Relaxed structures: HfTiIr2Si4

A uniaxial stress strained HfTiIr2Si4 along [010]. Positive strain is tensile. Indices refer to the conventional cell of the ordered crystal (Pm). The atoms and the rest of the lattice relaxed, so that the only stress is the imposed one.

HfTiIr2Si4 (Pm), relaxed in rVV10 (our DFT code):
{"group": "Pm", "cell": {"a": 4.731, "b": 3.921, "c": 6.545, "beta": 90.89}, "sites": [["Hf", "1a", 0.8543, 0, 0.8127], ["Ir", "1b", 0.1011, 0.5, 0.1834], ["Ir", "1b", 0.3983, 0.5, 0.6834], ["Si", "1a", 0.1699, 0, 0.4495], ["Si", "1a", 0.3367, 0, 0.9703], ["Si", "1b", 0.6178, 0.5, 0.0495], ["Si", "1b", 0.8765, 0.5, 0.5301], ["Ti", "1a", 0.6453, 0, 0.3212]]}

HfTiIr2Si4 (Pm), -1% uniaxial strain along [010], relaxed in r2SCAN (our DFT code):
{"group": "Pm", "cell": {"a": 4.694, "b": 3.84, "c": 6.504, "beta": 90.74}, "sites": [["Hf", "1a", 0.8545, 0, 0.8129], ["Ir", "1b", 0.1007, 0.5, 0.1837], ["Ir", "1b", 0.3991, 0.5, 0.6846], ["Si", "1a", 0.1702, 0, 0.4488], ["Si", "1a", 0.3357, 0, 0.9684], ["Si", "1b", 0.6179, 0.5, 0.0497], ["Si", "1b", 0.8774, 0.5, 0.5301], ["Ti", "1a", 0.6445, 0, 0.3218]]}

HfTiIr2Si4 (Pm), -1% uniaxial strain along [010], relaxed in PBEsol (VASP):
{"group": "Pm", "cell": {"a": 4.701, "b": 3.825, "c": 6.44, "beta": 90.93}, "sites": [["Hf", "1a", 0.8534, 0, 0.8138], ["Ir", "1b", 0.1058, 0.5, 0.1836], ["Ir", "1b", 0.3945, 0.5, 0.684], ["Si", "1a", 0.171, 0, 0.45], ["Si", "1a", 0.3361, 0, 0.9673], ["Si", "1b", 0.6213, 0.5, 0.0508], ["Si", "1b", 0.8724, 0.5, 0.5298], ["Ti", "1a", 0.6455, 0, 0.3206]]}

HfTiIr2Si4 (Pm), -1% uniaxial strain along [010], relaxed in rVV10 (our DFT code):
{"group": "Pm", "cell": {"a": 4.745, "b": 3.882, "c": 6.568, "beta": 90.85}, "sites": [["Hf", "1a", 0.8552, 0, 0.8131], ["Ir", "1b", 0.103, 0.5, 0.1835], ["Ir", "1b", 0.3965, 0.5, 0.684], ["Si", "1a", 0.1695, 0, 0.4494], ["Si", "1a", 0.3376, 0, 0.9684], ["Si", "1b", 0.6198, 0.5, 0.0504], ["Si", "1b", 0.8742, 0.5, 0.5299], ["Ti", "1a", 0.6442, 0, 0.3212]]}

HfTiIr2Si4 (Pm), -2% uniaxial strain along [010], relaxed in r2SCAN (our DFT code):
{"group": "Pm", "cell": {"a": 4.708, "b": 3.801, "c": 6.528, "beta": 90.68}, "sites": [["Hf", "1a", 0.8554, 0, 0.8134], ["Ir", "1b", 0.1024, 0.5, 0.1839], ["Ir", "1b", 0.3972, 0.5, 0.6849], ["Si", "1a", 0.17, 0, 0.4486], ["Si", "1a", 0.3364, 0, 0.9666], ["Si", "1b", 0.6199, 0.5, 0.0506], ["Si", "1b", 0.8752, 0.5, 0.5301], ["Ti", "1a", 0.6436, 0, 0.3218]]}

HfTiIr2Si4 (Pm), -2% uniaxial strain along [010], relaxed in PBEsol (VASP):
{"group": "Pm", "cell": {"a": 4.717, "b": 3.787, "c": 6.463, "beta": 90.86}, "sites": [["Hf", "1a", 0.8546, 0, 0.8143], ["Ir", "1b", 0.1073, 0.5, 0.1836], ["Ir", "1b", 0.393, 0.5, 0.6843], ["Si", "1a", 0.1706, 0, 0.45], ["Si", "1a", 0.3368, 0, 0.9657], ["Si", "1b", 0.6232, 0.5, 0.0517], ["Si", "1b", 0.8704, 0.5, 0.5298], ["Ti", "1a", 0.6442, 0, 0.3206]]}

HfTiIr2Si4 (Pm), -2% uniaxial strain along [010], relaxed in rVV10 (our DFT code):
{"group": "Pm", "cell": {"a": 4.758, "b": 3.843, "c": 6.592, "beta": 90.78}, "sites": [["Hf", "1a", 0.8562, 0, 0.8135], ["Ir", "1b", 0.1048, 0.5, 0.1839], ["Ir", "1b", 0.3944, 0.5, 0.684], ["Si", "1a", 0.1691, 0, 0.4493], ["Si", "1a", 0.3383, 0, 0.9669], ["Si", "1b", 0.6219, 0.5, 0.0513], ["Si", "1b", 0.8721, 0.5, 0.5299], ["Ti", "1a", 0.6432, 0, 0.3212]]}

HfTiIr2Si4 (Pm), -3% uniaxial strain along [010], relaxed in r2SCAN (our DFT code):
{"group": "Pm", "cell": {"a": 4.722, "b": 3.762, "c": 6.553, "beta": 90.62}, "sites": [["Hf", "1a", 0.8561, 0, 0.8139], ["Ir", "1b", 0.1042, 0.5, 0.1842], ["Ir", "1b", 0.3949, 0.5, 0.6846], ["Si", "1a", 0.1699, 0, 0.4487], ["Si", "1a", 0.337, 0, 0.9649], ["Si", "1b", 0.6219, 0.5, 0.0515], ["Si", "1b", 0.8731, 0.5, 0.5303], ["Ti", "1a", 0.6429, 0, 0.3218]]}

HfTiIr2Si4 (Pm), -3% uniaxial strain along [010], relaxed in PBEsol (VASP):
{"group": "Pm", "cell": {"a": 4.729, "b": 3.748, "c": 6.493, "beta": 90.77}, "sites": [["Hf", "1a", 0.8552, 0, 0.8148], ["Ir", "1b", 0.1097, 0.5, 0.1839], ["Ir", "1b", 0.3899, 0.5, 0.6838], ["Si", "1a", 0.1705, 0, 0.4501], ["Si", "1a", 0.3373, 0, 0.9645], ["Si", "1b", 0.6257, 0.5, 0.0525], ["Si", "1b", 0.868, 0.5, 0.5299], ["Ti", "1a", 0.6437, 0, 0.3206]]}

HfTiIr2Si4 (Pm), -3% uniaxial strain along [010], relaxed in rVV10 (our DFT code):
{"group": "Pm", "cell": {"a": 4.773, "b": 3.804, "c": 6.618, "beta": 90.69}, "sites": [["Hf", "1a", 0.857, 0, 0.814], ["Ir", "1b", 0.107, 0.5, 0.184], ["Ir", "1b", 0.3919, 0.5, 0.684], ["Si", "1a", 0.1689, 0, 0.4493], ["Si", "1a", 0.3389, 0, 0.9653], ["Si", "1b", 0.6242, 0.5, 0.0522], ["Si", "1b", 0.8697, 0.5, 0.53], ["Ti", "1a", 0.6425, 0, 0.3212]]}

HfTiIr2Si4 (Pm), -3% uniaxial strain along [010], other dimensions held, relaxed in r2SCAN (our DFT code):
{"group": "Pm", "cell": {"a": 4.681, "b": 3.762, "c": 6.483, "beta": 90.77}, "sites": [["Hf", "1a", 0.8556, 0, 0.8137], ["Ir", "1b", 0.1057, 0.5, 0.1838], ["Ir", "1b", 0.3935, 0.5, 0.6839], ["Si", "1a", 0.1701, 0, 0.4498], ["Si", "1a", 0.3371, 0, 0.9665], ["Si", "1b", 0.6218, 0.5, 0.051], ["Si", "1b", 0.8729, 0.5, 0.5298], ["Ti", "1a", 0.6434, 0, 0.3215]]}

HfTiIr2Si4 (Pm), -3% uniaxial strain along [010], other dimensions held, relaxed in PBEsol (VASP):
{"group": "Pm", "cell": {"a": 4.689, "b": 3.748, "c": 6.414, "beta": 90.97}, "sites": [["Hf", "1a", 0.8548, 0, 0.8147], ["Ir", "1b", 0.111, 0.5, 0.1834], ["Ir", "1b", 0.3889, 0.5, 0.6832], ["Si", "1a", 0.1703, 0, 0.4509], ["Si", "1a", 0.3378, 0, 0.9656], ["Si", "1b", 0.6256, 0.5, 0.0521], ["Si", "1b", 0.8677, 0.5, 0.5296], ["Ti", "1a", 0.6439, 0, 0.3205]]}

HfTiIr2Si4 (Pm), -3% uniaxial strain along [010], other dimensions held, relaxed in rVV10 (our DFT code):
{"group": "Pm", "cell": {"a": 4.732, "b": 3.804, "c": 6.544, "beta": 90.89}, "sites": [["Hf", "1a", 0.8564, 0, 0.8139], ["Ir", "1b", 0.1083, 0.5, 0.1835], ["Ir", "1b", 0.3909, 0.5, 0.6832], ["Si", "1a", 0.1689, 0, 0.4503], ["Si", "1a", 0.3391, 0, 0.9667], ["Si", "1b", 0.6239, 0.5, 0.0517], ["Si", "1b", 0.8697, 0.5, 0.5296], ["Ti", "1a", 0.6428, 0, 0.321]]}
